Crystal record: V2Te (C2/m)

V2Te was derived from Ti2Te (C2/m) by replacing Ti by V.

The geometry is from PBEsol (GPAW, 550 eV cutoff) under symmetry constraints. Values from the machine-learned potential PET-OMat-S follow a separate relaxation.

Computing times, on virtual CPUs of a shared AMD EPYC server
Method | k-points | One run
PBEsol (GPAW) | 9×9×3 | 7.9 min on 8 CPUs
PET-OMat-S | n/a | under 1 s on 1 CPU
One run is the wall time to compute the 12-atom cell from scratch, at fixed geometry with those k-points, plus any analysis of its bands, orbitals and charges, which differs between methods.

The density of states is a broadened average over interpolated bands, and can be 20% or more from the value at the Fermi level itself.

The crystal is monoclinic (C2/m). Its primitive cell in POSCAR format:
V2Te
1.0
0 -3.328 0
-6.8984 1.664 0.0212
0.1908 0 -8.8652
V Te
8 4
Direct
0.9171 0.8343 0.5619
0.0829 0.1657 0.4381
0.791 0.5821 0.8455
0.209 0.4179 0.1545
0.737 0.474 0.3859
0.263 0.526 0.6141
0.6013 0.2026 0.6419
0.3987 0.7974 0.3581
0.8549 0.7097 0.1308
0.1451 0.2903 0.8692
0.5661 0.1321 0.2032
0.4339 0.8679 0.7968

At 0 K, PET-OMat-S finds no imaginary vibration in a supercell of 48 atoms.

Method | Formation energy (eV/atom) | Volume per atom (Å³) | Bulk modulus (GPa) | Density of states within 0.4 eV of E_F (states/eV per atom)
PBEsol | −0.180 | 16.96 | n/a | 0.76
PET-OMat-S | −0.138 | 17.79 | 93 | n/a

It has no band gap in PBEsol, and the states at the Fermi level are mainly V d.